Computed properties of Sc4Ni6SiGe (P-3m1)

Sc4Ni6SiGe was derived from Sc2Ni3Si (P63/mmc) by replacing 50% of the Si by Ge in an ordered pattern.

VASP relaxed the cell in r2SCAN, with PBE PAW potentials (Si, Sc_sv, Ni, Ge_d), a 500 eV cutoff, Gaussian smearing of 0.1 eV. That geometry also served for the hybrid HSE06 (VASP). A copy was also relaxed with PBEsol (VASP).

Computing times, on virtual CPUs of a shared Intel Xeon server
Method | k-points | One run
r2SCAN (VASP) | 7×7×4 | 3.1 min on 6 CPUs
PBEsol (VASP) | 7×7×4 | 2.7 min on 2 CPUs
TM (VASP) | 7×7×4 | 15 min on 2 CPUs
HSE06 (VASP) | 6×6×4 | 27 min on 16 CPUs
One run is the wall time to compute the 12-atom cell from scratch, at fixed geometry with those k-points, plus any analysis of its bands, orbitals and charges, which differs between methods. HSE06 (VASP) takes its exact exchange from every second k-point along each axis.

The properties listed below are for a state with no moment on Ni. HSE06 tends to make a metal's bands too wide and its moments too large, so a GGA is often nearer to measurement. The density of states is a broadened average over interpolated bands, and can be 20% or more from the value at the Fermi level itself. The k-mesh alone can make changes of about 3% in the density of states, so its trend here is hardly resolved.

Formation energy (eV/atom): r2SCAN gives −0.706, PBEsol gives −0.739
Volume per atom (Å³): r2SCAN gives 13.88, PBEsol gives 13.63
Density of states within 0.4 eV of E_F (states/eV per atom): r2SCAN gives 0.56, HSE06 gives 0.34, PBEsol gives 0.62

It has no band gap in r2SCAN, and the states at the Fermi level are mainly Ni d and Sc d. It has none in HSE06 either.

At 0 K, the machine-learned potential PET-OMat-S finds no imaginary vibration in a supercell of 48 atoms.

The crystal is trigonal (P-3m1). Its primitive cell in POSCAR format:
Sc4Ni6SiGe
1.0
4.9828 0 0
-2.4914 4.3152 0
0 0 7.7449
Ge Si Sc Ni
1 1 4 6
Direct
0 0 0
0 0 0.5
0.3333 0.6667 0.0601
0.6667 0.3333 0.9399
0.6667 0.3333 0.5583
0.3333 0.6667 0.4417
0.8313 0.6626 0.2555
0.1687 0.3374 0.7445
0.1687 0.8313 0.7445
0.8313 0.1687 0.2555
0.3374 0.1687 0.2555
0.6626 0.8313 0.7445